Relaxed structures: Mg3YCu8

One point defect at a time was put into Mg3YCu8: Cu vacancy (site 2 of 4); Cu vacancy (site 4 of 4); Mg-on-Cu antisite (site 4 of 4). The perfect cell has 36 atoms. Its lattice was held, and the atoms relaxed.

Mg3YCu8 (Cm), relaxed in r2SCAN:
{"group": "Cm", "cell": {"a": 8.629, "b": 4.982, "c": 8.701, "beta": 109.3}, "sites": [["Cu", "2a", 0.1882, 0, 0.5643], ["Cu", "2a", 0.1892, 0.5, 0.0673], ["Cu", "2a", 0.4364, 0, 0.8093], ["Cu", "2a", 0.4388, 0.5, 0.3189], ["Cu", "4b", 0.1866, 0.2496, 0.8097], ["Cu", "4b", 0.19, 0.2513, 0.3189], ["Mg", "2a", 0.0032, 0.5, 0.5095], ["Mg", "2a", 0.372, 0.5, 0.6153], ["Mg", "2a", 0.3829, 0, 0.149], ["Y", "2a", 0.4999, 0.5, 0.0001]]}

Mg3YCu8 (Cm), relaxed in PBEsol:
{"group": "Cm", "cell": {"a": 8.59, "b": 4.96, "c": 8.643, "beta": 109.35}, "sites": [["Cu", "2a", 0.1883, 0, 0.5646], ["Cu", "2a", 0.1892, 0.5, 0.0672], ["Cu", "2a", 0.4367, 0, 0.8104], ["Cu", "2a", 0.4388, 0.5, 0.3185], ["Cu", "4b", 0.187, 0.2495, 0.8107], ["Cu", "4b", 0.1898, 0.2511, 0.3185], ["Mg", "2a", 0.003, 0.5, 0.509], ["Mg", "2a", 0.3723, 0.5, 0.6163], ["Mg", "2a", 0.382, 0, 0.1463], ["Y", "2a", 0.4999, 0.5, 0.0002]]}

A neutral Cu vacancy (site 2 of 4) in Mg3YCu8 (Cm), 36-atom cell, relaxed in r2SCAN:
35
Lattice="7.4732 -4.3146 0 0 8.6293 0 -2.4911 1.4382 8.2118" pbc="T T T"
Y 0.001 -0.001 0.011
Cu 4.983 -2.877 0.553
Cu 2.502 1.46 0.555
Cu -0.014 5.733 0.555
Mg 2.496 -1.441 1.248
Mg 0 2.882 1.237
Mg 4.977 2.874 1.237
Cu 6.247 -3.606 2.637
Cu 5.006 -1.458 2.623
Cu 1.236 0.71 2.624
Cu 3.714 0.708 2.625
Cu 6.229 0.746 2.634
Cu 2.469 2.862 2.634
Cu 3.766 5.023 2.623
Cu 1.244 5.059 2.625
Cu 0.004 7.204 2.624
Mg 2.509 -1.448 4.178
Mg -0.003 2.889 4.173
Mg 4.969 2.872 4.173
Cu 4.979 -0.01 4.631
Cu 2.498 4.322 4.631
Mg 4.988 -2.88 5.067
Mg 2.489 1.438 5.058
Mg 0 5.755 5.058
Cu 1.222 -0.706 6.609
Cu 3.722 -0.708 6.644
Cu -0.004 1.419 6.638
Cu 4.997 1.446 6.624
Cu -1.25 3.578 6.643
Cu 1.246 3.578 6.624
Cu 3.749 3.608 6.643
Cu 2.474 5.76 6.644
Cu -1.231 7.924 6.638
Y 2.486 1.438 8.204
Y -0.002 5.758 8.204

A neutral Cu vacancy (site 2 of 4) in Mg3YCu8 (Cm), 36-atom cell, relaxed in PBEsol:
35
Lattice="7.4393 -4.2951 0 0 8.5902 0 -2.4798 1.4317 8.1549" pbc="T T T"
Y 0.002 -0.001 0.015
Cu 4.96 -2.864 0.548
Cu 2.49 1.452 0.549
Cu -0.012 5.708 0.549
Mg 2.484 -1.434 1.214
Mg 0 2.869 1.204
Mg 4.954 2.861 1.204
Cu 6.218 -3.59 2.62
Cu 4.983 -1.45 2.601
Cu 1.23 0.706 2.606
Cu 3.699 0.705 2.602
Cu 6.2 0.741 2.612
Cu 2.459 2.85 2.612
Cu 1.239 5.035 2.602
Cu 3.747 5 2.601
Cu 0.004 7.172 2.606
Mg 2.494 -1.44 4.144
Mg -0.003 2.872 4.141
Mg 4.951 2.861 4.141
Cu 4.956 -0.009 4.601
Cu 2.486 4.302 4.601
Mg 4.966 -2.867 5.041
Mg 2.477 1.43 5.03
Mg 0 5.73 5.03
Cu 1.217 -0.703 6.573
Cu 3.706 -0.705 6.607
Cu -0.005 1.413 6.597
Cu 4.974 1.439 6.588
Cu -1.246 3.563 6.607
Cu 1.241 3.563 6.588
Cu 3.731 3.592 6.607
Cu 2.463 5.733 6.607
Cu -1.226 7.888 6.597
Y 2.474 1.431 8.148
Y -0.002 5.732 8.148

A neutral Cu vacancy (site 4 of 4) in Mg3YCu8 (Cm), 36-atom cell, relaxed in r2SCAN:
35
Lattice="7.4732 -4.3146 0 0 8.6293 0 -2.4911 1.4382 8.2118" pbc="T T T"
Y 2.473 4.325 0.031
Cu 2.492 1.457 0.561
Cu 4.966 5.743 0.561
Cu -0.017 5.763 0.555
Mg 2.486 -1.416 1.225
Mg -0.022 2.87 1.225
Mg 4.967 2.885 1.213
Cu 6.235 -3.588 2.62
Cu 4.984 -1.447 2.623
Cu 1.255 0.722 2.623
Cu 3.733 0.709 2.62
Cu 6.255 0.727 2.594
Cu 2.505 2.87 2.634
Cu 3.749 5.025 2.634
Cu 0.007 7.164 2.594
Mg 2.516 -1.418 4.194
Mg -0.005 2.845 4.194
Mg 5.001 2.866 4.185
Cu 5.015 0.018 4.631
Cu 2.474 4.325 4.597
Cu 0.001 8.592 4.631
Mg 2.49 1.448 5.059
Mg 0.015 5.744 5.055
Mg 4.973 5.749 5.059
Cu 3.739 -0.719 6.644
Cu 0.001 1.436 6.644
Cu 1.239 3.608 6.638
Cu 3.728 3.601 6.617
Cu 2.477 5.752 6.638
Cu 4.974 1.438 6.666
Cu -1.244 3.599 6.651
Cu -1.25 7.917 6.666
Cu 1.244 7.907 6.651
Y -2.49 1.44 8.209
Y 2.49 1.437 8.209

A neutral Cu vacancy (site 4 of 4) in Mg3YCu8 (Cm), 36-atom cell, relaxed in PBEsol:
35
Lattice="7.4393 -4.2951 0 0 8.5902 0 -2.4798 1.4317 8.1549" pbc="T T T"
Y 0.001 0.002 0.001
Y 4.959 -0.002 0.001
Y 2.466 4.303 0.029
Cu 2.481 1.449 0.554
Cu -0.011 5.733 0.553
Cu 4.945 5.718 0.554
Mg 2.473 -1.416 1.196
Mg -0.017 2.861 1.196
Mg 4.948 2.87 1.185
Cu 6.206 -3.57 2.597
Cu 4.962 -1.44 2.601
Cu 1.248 0.718 2.601
Cu 3.715 0.706 2.597
Cu 6.226 0.722 2.576
Cu 2.49 2.86 2.61
Cu 3.728 5.003 2.61
Cu 0.008 7.133 2.576
Mg 2.501 -1.416 4.158
Mg -0.003 2.837 4.158
Mg 4.975 2.855 4.151
Cu 4.989 0.018 4.6
Cu 2.46 4.307 4.567
Cu -0.001 8.556 4.6
Mg 2.478 1.441 5.032
Mg 0.014 5.718 5.025
Mg 4.951 5.724 5.032
Cu 3.722 -0.715 6.607
Cu 0.001 1.429 6.607
Cu 4.952 1.432 6.627
Cu -1.239 3.582 6.612
Cu 1.235 3.591 6.6
Cu 3.711 3.584 6.584
Cu 2.467 5.726 6.6
Cu -1.243 7.881 6.627
Cu 1.238 7.872 6.612

A neutral Mg-on-Cu antisite (site 4 of 4) in Mg3YCu8 (Cm), 36-atom cell, relaxed in r2SCAN:
36
Lattice="7.4732 -4.3146 0 0 8.6293 0 -2.4911 1.4382 8.2118" pbc="T T T"
Cu 4.99 -2.877 0.548
Cu 2.495 1.432 0.548
Cu -0.017 5.763 0.535
Mg 2.524 -1.396 1.162
Mg -0.02 2.827 1.162
Mg 4.98 2.878 1.213
Cu 6.236 -3.558 2.615
Cu 4.981 -1.44 2.617
Cu 1.246 0.721 2.617
Cu 3.708 0.693 2.615
Cu 6.165 0.752 2.621
Cu 2.531 2.834 2.61
Cu 3.793 5.02 2.61
Cu -0.06 7.229 2.621
Mg 1.23 5.043 2.661
Mg 2.522 -1.368 4.222
Mg -0.045 2.815 4.222
Mg 4.981 2.877 4.181
Cu -0.004 0.006 4.643
Cu 4.975 0.001 4.643
Cu 2.56 4.275 4.665
Mg 2.492 1.46 5.057
Mg 4.963 5.741 5.057
Mg -0.055 5.785 5.107
Cu 1.253 -0.711 6.646
Cu -1.249 3.585 6.646
Cu 1.251 3.59 6.633
Cu 2.499 5.752 6.633
Cu 3.743 -0.716 6.663
Cu 0.001 1.431 6.663
Cu 4.989 1.435 6.653
Cu 3.745 3.591 6.663
Cu -1.24 7.906 6.653
Y 2.504 1.45 8.204
Y 0.034 5.733 8.16
Y 4.979 5.736 8.204

A neutral Mg-on-Cu antisite (site 4 of 4) in Mg3YCu8 (Cm), 36-atom cell, relaxed in PBEsol:
36
Lattice="7.4393 -4.2951 0 0 8.5902 0 -2.4798 1.4317 8.1549" pbc="T T T"
Cu 4.965 -2.865 0.543
Cu 2.484 1.427 0.543
Cu -0.019 5.738 0.531
Mg 2.511 -1.39 1.134
Mg -0.02 2.815 1.134
Mg 4.957 2.865 1.183
Cu 6.21 -3.541 2.593
Cu 4.958 -1.433 2.595
Cu 1.241 0.718 2.595
Cu 3.691 0.688 2.593
Cu 6.137 0.749 2.596
Cu 2.522 2.823 2.59
Mg 1.225 5.019 2.641
Cu 3.776 4.994 2.59
Cu -0.06 7.196 2.596
Mg 4.96 2.863 4.148
Mg 2.512 -1.36 4.191
Mg -0.046 2.8 4.191
Cu -0.004 0.004 4.611
Cu 4.955 0.001 4.611
Cu 2.55 4.255 4.633
Mg 2.481 1.454 5.032
Mg 4.941 5.714 5.032
Mg -0.054 5.758 5.081
Cu 1.246 -0.708 6.608
Cu 3.726 -0.713 6.622
Cu 0 1.425 6.622
Cu 4.966 1.428 6.617
Cu -1.244 3.569 6.608
Cu 1.245 3.575 6.595
Cu 3.727 3.575 6.625
Cu 2.486 5.725 6.595
Cu -1.234 7.871 6.617
Y 2.491 1.442 8.149
Y 0.033 5.708 8.106
Y 4.956 5.712 8.149
